Relaxed structures: NiFe

A uniaxial stress strained NiFe along [001]. Positive strain is tensile. The atoms and the rest of the lattice relaxed, so that the only stress is the imposed one.

NiFe (P4/mmm), -1.6% uniaxial strain along [001], spin-polarized, relaxed in PBEsol (VASP):
{"group": "P4/mmm", "cell": {"a": 2.482, "c": 3.477}, "sites": [["Fe", "1a", 0, 0, 0], ["Ni", "1d", 0.5, 0.5, 0.5]]}

NiFe (P4/mmm), -0.8% uniaxial strain along [001], spin-polarized, relaxed in PBEsol (VASP):
{"group": "P4/mmm", "cell": {"a": 2.474, "c": 3.505}, "sites": [["Fe", "1a", 0, 0, 0], ["Ni", "1d", 0.5, 0.5, 0.5]]}

NiFe (P4/mmm), +0.8% uniaxial strain along [001], spin-polarized, relaxed in PBEsol (VASP):
{"group": "P4/mmm", "cell": {"a": 2.46, "c": 3.562}, "sites": [["Fe", "1a", 0, 0, 0], ["Ni", "1d", 0.5, 0.5, 0.5]]}

NiFe (P4/mmm), +1.6% uniaxial strain along [001], spin-polarized, relaxed in PBEsol (VASP):
{"group": "P4/mmm", "cell": {"a": 2.453, "c": 3.59}, "sites": [["Fe", "1a", 0, 0, 0], ["Ni", "1d", 0.5, 0.5, 0.5]]}

NiFe (P4/mmm), +1.6% uniaxial strain along [001], other dimensions held, spin-polarized, relaxed in PBEsol (VASP):
{"group": "P4/mmm", "cell": {"a": 2.467, "c": 3.59}, "sites": [["Fe", "1a", 0, 0, 0], ["Ni", "1d", 0.5, 0.5, 0.5]]}
